Relaxed structures: Ca3In12Sn

In Ca3In12Sn, one In atom in 24 (site 1 of 5) was replaced by Cd, Hg or Tl. All runs used one cell of 32 atoms, in which the atoms and the lattice relaxed.

Ca3In12Sn (P4/mmm), relaxed in r2SCAN:
{"group": "P4/mmm", "cell": {"a": 4.66, "c": 19.199}, "sites": [["Ca", "1a", 0, 0, 0], ["Ca", "2g", 0, 0, 0.2477], ["In", "1c", 0.5, 0.5, 0], ["In", "1d", 0.5, 0.5, 0.5], ["In", "2h", 0.5, 0.5, 0.2406], ["In", "4i", 0, 0.5, 0.1235], ["In", "4i", 0, 0.5, 0.3723], ["Sn", "1b", 0, 0, 0.5]]}

Ca3In12Sn (P4/mmm), relaxed in PBEsol:
{"group": "P4/mmm", "cell": {"a": 4.619, "c": 18.924}, "sites": [["Ca", "1a", 0, 0, 0], ["Ca", "2g", 0, 0, 0.2476], ["In", "1c", 0.5, 0.5, 0], ["In", "1d", 0.5, 0.5, 0.5], ["In", "2h", 0.5, 0.5, 0.242], ["In", "4i", 0, 0.5, 0.1234], ["In", "4i", 0, 0.5, 0.372], ["Sn", "1b", 0, 0, 0.5]]}

Ca3In12Sn (P4/mmm), relaxed in HSE06:
{"group": "P4/mmm", "cell": {"a": 4.687, "c": 19.263}, "sites": [["Ca", "1a", 0, 0, 0], ["Ca", "2g", 0, 0, 0.2483], ["In", "1c", 0.5, 0.5, 0], ["In", "1d", 0.5, 0.5, 0.5], ["In", "2h", 0.5, 0.5, 0.2407], ["In", "4i", 0, 0.5, 0.1238], ["In", "4i", 0, 0.5, 0.373], ["Sn", "1b", 0, 0, 0.5]]}

Cd substituting for In (site 1 of 5) in Ca3In12Sn (P4/mmm), 1 in 24, relaxed in r2SCAN:
{"group": "I4/mmm", "cell": {"a": 6.597, "c": 38.168}, "sites": [["Ca", "4c", 0, 0.5, 0], ["Ca", "8g", 0, 0.5, 0.1237], ["Cd", "2a", 0, 0, 0], ["In", "2b", 0, 0, 0.5], ["In", "4e", 0, 0, 0.1216], ["In", "4e", 0, 0, 0.2493], ["In", "4e", 0, 0, 0.3811], ["In", "16m", 0.2468, 0.2468, 0.0614], ["In", "16m", 0.2483, 0.2483, 0.3139], ["Sn", "4d", 0, 0.5, 0.25]]}

Cd substituting for In (site 1 of 5) in Ca3In12Sn (P4/mmm), 1 in 24, relaxed in PBEsol:
{"group": "I4/mmm", "cell": {"a": 6.534, "c": 37.67}, "sites": [["Ca", "4c", 0, 0.5, 0], ["Ca", "8g", 0, 0.5, 0.1236], ["Cd", "2a", 0, 0, 0], ["In", "2b", 0, 0, 0.5], ["In", "4e", 0, 0, 0.1219], ["In", "4e", 0, 0, 0.2495], ["In", "4e", 0, 0, 0.3803], ["In", "16m", 0.2471, 0.2471, 0.0613], ["In", "16m", 0.2487, 0.2487, 0.3142], ["Sn", "4d", 0, 0.5, 0.25]]}

Cd substituting for In (site 1 of 5) in Ca3In12Sn (P4/mmm), 1 in 24, relaxed in HSE06:
{"group": "I4/mmm", "cell": {"a": 6.637, "c": 38.286}, "sites": [["Ca", "4c", 0, 0.5, 0], ["Ca", "8g", 0, 0.5, 0.124], ["Cd", "2a", 0, 0, 0], ["In", "2b", 0, 0, 0.5], ["In", "4e", 0, 0, 0.1217], ["In", "4e", 0, 0, 0.2494], ["In", "4e", 0, 0, 0.381], ["In", "16m", 0.2468, 0.2468, 0.0616], ["In", "16m", 0.2484, 0.2484, 0.3136], ["Sn", "4d", 0, 0.5, 0.25]]}

Hg substituting for In (site 1 of 5) in Ca3In12Sn (P4/mmm), 1 in 24, relaxed in r2SCAN:
{"group": "I4/mmm", "cell": {"a": 6.577, "c": 38.44}, "sites": [["Ca", "4c", 0, 0.5, 0], ["Ca", "8g", 0, 0.5, 0.1241], ["Hg", "2a", 0, 0, 0], ["In", "2b", 0, 0, 0.5], ["In", "4e", 0, 0, 0.1217], ["In", "4e", 0, 0, 0.2493], ["In", "4e", 0, 0, 0.3804], ["In", "16m", 0.2483, 0.2483, 0.0621], ["In", "16m", 0.2484, 0.2484, 0.3138], ["Sn", "4d", 0, 0.5, 0.25]]}

Hg substituting for In (site 1 of 5) in Ca3In12Sn (P4/mmm), 1 in 24, relaxed in PBEsol:
{"group": "I4/mmm", "cell": {"a": 6.519, "c": 37.868}, "sites": [["Ca", "4c", 0, 0.5, 0], ["Ca", "8g", 0, 0.5, 0.1238], ["Hg", "2a", 0, 0, 0], ["In", "2b", 0, 0, 0.5], ["In", "4e", 0, 0, 0.1221], ["In", "4e", 0, 0, 0.2494], ["In", "4e", 0, 0, 0.3797], ["In", "16m", 0.2482, 0.2482, 0.0618], ["In", "16m", 0.2487, 0.2487, 0.314], ["Sn", "4d", 0, 0.5, 0.25]]}

Hg substituting for In (site 1 of 5) in Ca3In12Sn (P4/mmm), 1 in 24, relaxed in HSE06:
{"group": "I4/mmm", "cell": {"a": 6.618, "c": 38.533}, "sites": [["Ca", "4c", 0, 0.5, 0], ["Ca", "8g", 0, 0.5, 0.1243], ["Hg", "2a", 0, 0, 0], ["In", "2b", 0, 0, 0.5], ["In", "4e", 0, 0, 0.1219], ["In", "4e", 0, 0, 0.2493], ["In", "4e", 0, 0, 0.3804], ["In", "16m", 0.2482, 0.2482, 0.0622], ["In", "16m", 0.2483, 0.2483, 0.3135], ["Sn", "4d", 0, 0.5, 0.25]]}

Tl substituting for In (site 1 of 5) in Ca3In12Sn (P4/mmm), 1 in 24, relaxed in r2SCAN:
{"group": "I4/mmm", "cell": {"a": 6.585, "c": 38.64}, "sites": [["Ca", "4c", 0, 0.5, 0], ["Ca", "8g", 0, 0.5, 0.1246], ["In", "2b", 0, 0, 0.5], ["In", "4e", 0, 0, 0.1199], ["In", "4e", 0, 0, 0.2501], ["In", "4e", 0, 0, 0.3793], ["In", "16m", 0.2478, 0.2478, 0.4373], ["In", "16m", 0.2495, 0.2495, 0.1865], ["Sn", "4d", 0, 0.5, 0.25], ["Tl", "2a", 0, 0, 0]]}

Tl substituting for In (site 1 of 5) in Ca3In12Sn (P4/mmm), 1 in 24, relaxed in PBEsol:
{"group": "I4/mmm", "cell": {"a": 6.53, "c": 38.03}, "sites": [["Ca", "4c", 0, 0.5, 0], ["Ca", "8g", 0, 0.5, 0.1244], ["In", "2b", 0, 0, 0.5], ["In", "4e", 0, 0, 0.1209], ["In", "4e", 0, 0, 0.2501], ["In", "4e", 0, 0, 0.3784], ["In", "16m", 0.2481, 0.2481, 0.4375], ["In", "16m", 0.2496, 0.2496, 0.1863], ["Sn", "4d", 0, 0.5, 0.25], ["Tl", "2a", 0, 0, 0]]}

Tl substituting for In (site 1 of 5) in Ca3In12Sn (P4/mmm), 1 in 24, relaxed in HSE06:
{"group": "I4/mmm", "cell": {"a": 6.626, "c": 38.725}, "sites": [["Ca", "4c", 0, 0.5, 0], ["Ca", "8g", 0, 0.5, 0.1248], ["In", "2b", 0, 0, 0.5], ["In", "4e", 0, 0, 0.12], ["In", "4e", 0, 0, 0.2501], ["In", "4e", 0, 0, 0.3791], ["In", "16m", 0.2478, 0.2478, 0.4372], ["In", "16m", 0.2495, 0.2495, 0.1868], ["Sn", "4d", 0, 0.5, 0.25], ["Tl", "2a", 0, 0, 0]]}
